Relaxed structures from a DFT study of interstitial F in SiC (F-43m)

They can include metastable forms, forms that only their symmetry keeps from distorting, and reference structures, such as a clean host or a free molecule. Many lattices were held, and may come from another functional.

A supercell with the defect (32 C, 1 F and 32 Si atoms, charge +1), relaxed in r2SCAN:
65
Lattice="0 8.7081 0 -8.7081 0 0 0 0 8.7081" pbc="T T T"
Si -2.254 2.253 0.03
Si 0 4.35 0.004
Si -6.438 6.437 0.026
Si -4.352 8.707 0.004
Si -8.382 8.381 0.311
C -7.574 1.066 1.14
C -3.258 1.083 1.091
C -5.445 3.254 1.076
C -1.084 3.257 1.091
C -7.604 5.416 1.106
C -3.255 5.444 1.076
C -5.417 7.603 1.106
C -1.067 7.573 1.14
Si -2.164 0.001 2.188
Si -4.363 2.177 2.174
Si -0.003 2.163 2.188
Si -6.521 4.333 2.187
Si -2.178 4.362 2.174
Si -8.691 6.481 2.228
Si -4.334 6.519 2.186
Si -6.482 8.69 2.228
C -3.282 3.281 3.242
C -5.449 1.095 3.268
C -1.091 1.09 3.273
C -7.623 3.257 3.265
C -5.441 5.44 3.265
C -1.096 5.447 3.268
C -7.614 7.613 3.285
C -3.259 7.622 3.265
Si -2.202 2.201 4.315
Si -8.706 4.383 4.323
Si -4.361 4.36 4.349
Si -4.384 8.705 4.323
Si -0.005 0.004 4.367
Si -6.541 2.174 4.36
Si -6.524 6.523 4.364
Si -2.175 6.54 4.36
C -3.349 1.123 5.358
C -5.46 3.274 5.433
C -1.124 3.348 5.359
C -7.623 5.445 5.443
C -3.275 5.459 5.433
C -5.446 7.622 5.443
C -7.644 1.092 5.47
C -1.093 7.643 5.47
Si -2.32 0.03 6.405
Si -0.031 2.319 6.406
Si -4.386 2.189 6.511
Si -6.532 4.353 6.528
Si -2.19 4.385 6.511
Si -4.354 6.531 6.528
Si -8.695 6.521 6.554
Si -6.522 8.694 6.554
C -1.42 1.419 7.306
C -5.44 1.086 7.621
C -7.641 3.256 7.613
C -3.289 3.287 7.59
C -5.404 5.403 7.611
C -1.087 5.439 7.621
C -3.257 7.64 7.613
F -0.398 0.394 7.746
C -7.488 7.487 7.669
Si -6.533 2.163 8.697
Si -4.348 4.346 8.703
Si -2.164 6.532 8.697

A supercell with the defect (108 C, 1 F and 108 Si atoms, charge +1), relaxed in r2SCAN:
217
Lattice="0 13.0622 0 -13.0622 0 0 0 0 13.0622" pbc="T T T"
Si -6.533 2.179 0
Si -2.269 2.269 0.021
Si -8.71 4.351 0
Si -10.882 6.526 0.003
Si -6.528 6.529 0.001
Si -2.179 6.533 -0.001
Si -13.052 8.697 0.01
Si -8.675 8.676 0.008
Si -4.351 8.71 0
Si -10.782 10.782 0.032
Si -6.526 10.882 0.003
Si -8.697 13.053 0.01
Si -12.727 12.727 0.327
C -7.616 1.086 1.092
C -3.255 1.085 1.086
C -9.806 3.257 1.084
C -5.44 3.264 1.086
C -1.085 3.254 1.086
C -11.977 5.437 1.087
C -7.617 5.436 1.088
C -3.264 5.439 1.086
C -9.785 7.604 1.095
C -5.436 7.617 1.088
C -1.087 7.616 1.092
C -11.949 9.764 1.115
C -7.604 9.785 1.095
C -3.257 9.806 1.085
C -9.764 11.949 1.115
C -5.438 11.977 1.087
C -11.912 1.059 1.157
C -1.059 11.912 1.157
Si -2.161 -0.001 2.192
Si -8.703 2.177 2.178
Si -4.356 2.178 2.185
Si 0.001 2.161 2.192
Si -10.887 4.35 2.176
Si -6.53 4.353 2.177
Si -2.178 4.357 2.185
Si -13.06 6.527 2.181
Si -8.701 6.52 2.182
Si -4.352 6.53 2.177
Si -10.865 8.68 2.199
Si -6.52 8.701 2.183
Si -2.177 8.703 2.178
Si -13.039 10.813 2.248
Si -8.68 10.865 2.199
Si -4.35 10.887 2.176
Si -10.813 13.038 2.248
Si -6.527 13.06 2.181
C -9.768 1.09 3.295
C -5.441 1.087 3.267
C -1.083 1.082 3.276
C -11.974 3.259 3.264
C -7.621 3.265 3.262
C -3.264 3.264 3.267
C -9.797 5.435 3.266
C -5.442 5.442 3.262
C -1.087 5.441 3.267
C -11.969 7.606 3.277
C -7.614 7.614 3.267
C -3.265 7.62 3.262
C -9.784 9.784 3.279
C -5.435 9.796 3.266
C -1.09 9.767 3.295
C -11.955 11.955 3.29
C -7.606 11.969 3.277
C -3.259 11.974 3.264
Si -10.882 2.177 4.362
Si -6.535 2.178 4.352
Si -2.178 2.178 4.359
Si -13.061 4.353 4.355
Si -8.708 4.352 4.354
Si -4.358 4.358 4.35
Si -10.88 6.522 4.36
Si -6.529 6.529 4.354
Si -2.177 6.536 4.352
Si -13.056 8.692 4.372
Si -8.698 8.698 4.364
Si -4.352 8.708 4.354
Si -10.868 10.868 4.377
Si -6.521 10.88 4.36
Si -2.177 10.882 4.362
Si -13.055 13.055 4.368
Si -8.692 13.055 4.372
Si -4.353 13.061 4.355
C -11.972 1.087 5.448
C -7.622 1.09 5.444
C -3.268 1.09 5.442
C -9.798 3.266 5.443
C -5.452 3.271 5.432
C -1.09 3.268 5.442
C -11.973 5.44 5.444
C -7.623 5.443 5.439
C -3.271 5.452 5.432
C -9.795 7.615 5.447
C -5.443 7.622 5.44
C -1.09 7.621 5.445
C -7.615 9.794 5.447
C -3.266 9.797 5.444
C -5.44 11.973 5.444
C -1.087 11.971 5.448
C -11.971 9.79 5.454
C -9.79 11.97 5.454
Si -6.542 -0.001 6.521
Si -2.181 0.001 6.53
Si -8.713 2.177 6.532
Si -4.37 2.184 6.514
Si -0.001 2.181 6.53
Si -10.883 4.354 6.53
Si -6.538 4.358 6.526
Si -2.184 4.37 6.514
Si -8.707 6.529 6.532
Si -4.358 6.538 6.526
Si 0.001 6.542 6.521
Si -10.88 8.704 6.538
Si -6.529 8.707 6.532
Si -2.177 8.713 6.532
Si -13.06 10.885 6.539
Si -8.704 10.88 6.538
Si -4.354 10.883 6.531
Si -10.885 13.06 6.538
C -9.802 1.088 7.627
C -5.472 1.097 7.591
C -1.097 1.097 7.618
C -11.976 3.269 7.619
C -7.63 3.27 7.614
C -3.288 3.288 7.589
C -9.799 5.442 7.619
C -5.452 5.452 7.61
C -1.096 5.472 7.591
C -11.974 7.621 7.622
C -7.622 7.622 7.619
C -3.27 7.63 7.615
C -9.797 9.797 7.626
C -5.442 9.799 7.62
C -1.088 9.802 7.627
C -11.978 11.978 7.63
C -7.621 11.973 7.622
C -3.269 11.976 7.619
Si -4.403 0.004 8.659
Si -0.01 0.01 8.712
Si -10.889 2.177 8.713
Si -6.546 2.182 8.696
Si -2.207 2.208 8.658
Si -8.713 4.356 8.706
Si -4.369 4.37 8.693
Si -0.004 4.403 8.659
Si -10.882 6.533 8.706
Si -6.536 6.537 8.705
Si -2.182 6.547 8.696
Si -13.06 8.71 8.711
Si -8.707 8.707 8.709
Si -4.356 8.713 8.706
Si -10.886 10.886 8.713
Si -6.533 10.883 8.706
Si -2.177 10.889 8.714
Si -8.71 13.06 8.711
C -3.357 1.128 9.704
C -1.128 3.357 9.704
C -12 1.094 9.824
C -7.623 1.089 9.796
C -9.801 3.263 9.8
C -5.467 3.284 9.779
C -11.976 5.446 9.791
C -7.627 5.447 9.792
C -3.284 5.467 9.779
C -9.795 7.617 9.795
C -5.447 7.627 9.793
C -1.089 7.623 9.796
C -11.971 9.799 9.804
C -7.617 9.795 9.795
C -3.263 9.801 9.801
C -9.799 11.971 9.804
C -5.446 11.976 9.792
C -1.093 12 9.824
Si -2.323 0.032 10.753
Si -0.032 2.324 10.753
Si -6.534 0 10.882
Si -8.708 2.176 10.886
Si -4.396 2.199 10.858
Si -10.886 4.356 10.882
Si -6.544 4.364 10.88
Si -2.199 4.396 10.858
Si -8.708 6.53 10.884
Si -4.363 6.544 10.88
Si 0 6.535 10.882
Si -10.875 8.698 10.887
Si -6.529 8.708 10.884
Si -2.176 8.708 10.886
Si -13.048 10.874 10.912
Si -8.698 10.876 10.887
Si -4.356 10.886 10.882
Si -10.874 13.048 10.912
C -1.43 1.431 11.651
C -3.312 3.311 11.94
C -9.792 1.08 11.983
C -5.445 1.094 11.968
C -11.999 3.253 11.968
C -7.622 3.266 11.973
C -9.8 5.438 11.974
C -1.094 5.445 11.968
C -5.453 5.453 11.967
C -11.97 7.616 11.976
C -7.606 7.605 11.972
C -3.266 7.622 11.973
C -9.742 9.742 11.975
C -5.438 9.8 11.974
C -1.08 9.792 11.983
C -11.841 11.841 12.03
C -7.616 11.97 11.976
C -3.253 11.999 11.969
F -0.413 0.414 12.143
Si -4.358 0.007 13.059
Si -10.883 2.161 13.057
Si -4.379 4.379 13.057
Si -0.007 4.358 13.058
Si -2.16 10.883 13.057

A supercell with the defect (32 C, 1 F and 32 Si atoms, charge +1), relaxed in HSE06 with r2SCAN's correction to the forces for the k-mesh:
65
Lattice="0 8.6873 0 -8.6873 0 0 0 0 8.6873" pbc="T T T"
Si -4.339 0 0.006
Si -2.247 2.249 0.03
Si -8.685 4.341 0.006
Si -6.42 6.422 0.028
Si -8.355 8.358 0.317
C -7.554 1.064 1.143
C -3.249 1.079 1.092
C -5.432 3.246 1.078
C -1.081 3.248 1.092
C -7.586 5.403 1.107
C -3.247 5.431 1.078
C -5.405 7.585 1.107
C -1.065 7.552 1.144
Si -2.157 0.002 2.186
Si -4.35 2.173 2.171
Si 0 2.16 2.186
Si -6.502 4.324 2.184
Si -2.171 4.352 2.171
Si -8.668 6.465 2.226
Si -4.321 6.505 2.184
Si -6.463 8.671 2.226
C -3.274 3.273 3.238
C -5.434 1.092 3.265
C -1.087 1.086 3.269
C -7.604 3.249 3.262
C -5.428 5.427 3.261
C -1.094 5.432 3.265
C -7.595 7.594 3.28
C -3.25 7.603 3.262
Si -2.194 2.197 4.308
Si -8.683 4.374 4.316
Si -4.348 4.35 4.342
Si -4.372 8.685 4.315
Si -0.002 0.005 4.358
Si -6.523 2.17 4.352
Si -6.506 6.508 4.357
Si -2.168 6.525 4.352
C -3.341 1.12 5.349
C -5.447 3.266 5.424
C -1.122 3.339 5.35
C -7.605 5.431 5.434
C -3.267 5.445 5.424
C -5.433 7.603 5.434
C -7.624 1.088 5.462
C -1.09 7.623 5.461
Si -2.314 0.029 6.389
Si -0.027 2.315 6.391
Si -4.372 2.185 6.499
Si -6.514 4.344 6.515
Si -2.183 4.375 6.499
Si -8.672 6.507 6.541
Si -4.342 6.516 6.515
Si -6.505 8.675 6.541
C -1.404 1.403 7.297
C -5.426 1.083 7.608
C -7.622 3.247 7.599
C -3.281 3.279 7.577
C -5.391 5.39 7.597
C -1.084 5.425 7.608
C -3.248 7.621 7.599
F -0.409 0.4 7.743
C -7.471 7.47 7.654
Si -6.514 2.159 8.68
Si -4.335 4.337 8.685
Si -2.157 6.517 8.68

A supercell with the defect (32 C, 1 F and 32 Si atoms, charge +1), relaxed in PBEsol with r2SCAN's correction to the forces for the k-mesh:
65
Lattice="0 8.7165 0 -8.7165 0 0 0 0 8.7165" pbc="T T T"
Si -4.355 0 0.007
Si -2.248 2.25 0.038
Si -8.715 4.357 0.007
Si -6.438 6.44 0.032
Si -8.381 8.383 0.323
C -7.582 1.072 1.145
C -3.263 1.081 1.1
C -5.451 3.257 1.081
C -1.083 3.261 1.1
C -7.612 5.422 1.112
C -3.259 5.449 1.081
C -5.424 7.61 1.112
C -1.074 7.58 1.145
Si -2.166 0.003 2.195
Si -4.366 2.18 2.18
Si -0.001 2.168 2.195
Si -6.524 4.338 2.192
Si -2.179 4.368 2.18
Si -8.698 6.489 2.232
Si -4.336 6.526 2.192
Si -6.487 8.7 2.232
C -3.286 3.284 3.249
C -5.455 1.097 3.276
C -1.092 1.09 3.281
C -7.63 3.26 3.274
C -5.447 5.445 3.272
C -1.099 5.453 3.276
C -7.623 7.621 3.292
C -3.262 7.628 3.274
Si -2.202 2.204 4.323
Si -8.711 4.39 4.328
Si -4.388 8.713 4.328
Si -0.004 0.006 4.374
Si -6.546 2.177 4.369
Si -4.363 4.365 4.357
Si -6.529 6.531 4.371
Si -2.175 6.548 4.369
C -3.354 1.125 5.366
C -5.465 3.277 5.443
C -1.127 3.352 5.366
C -3.279 5.463 5.443
C -7.65 1.093 5.481
C -7.63 5.45 5.452
C -5.452 7.629 5.452
C -1.094 7.648 5.481
Si -2.324 0.03 6.414
Si -0.028 2.325 6.414
Si -4.386 2.191 6.521
Si -6.536 4.359 6.537
Si -2.19 4.388 6.521
Si -4.357 6.538 6.537
Si -8.702 6.529 6.563
Si -6.527 8.704 6.563
C -1.413 1.411 7.325
C -5.445 1.086 7.633
C -7.648 3.26 7.626
C -3.286 3.284 7.602
C -5.406 5.404 7.622
C -1.088 5.443 7.633
C -3.262 7.646 7.626
F -0.384 0.384 7.73
C -7.492 7.49 7.677
Si -6.537 2.168 8.707
Si -4.346 4.348 8.716
Si -2.166 6.539 8.707
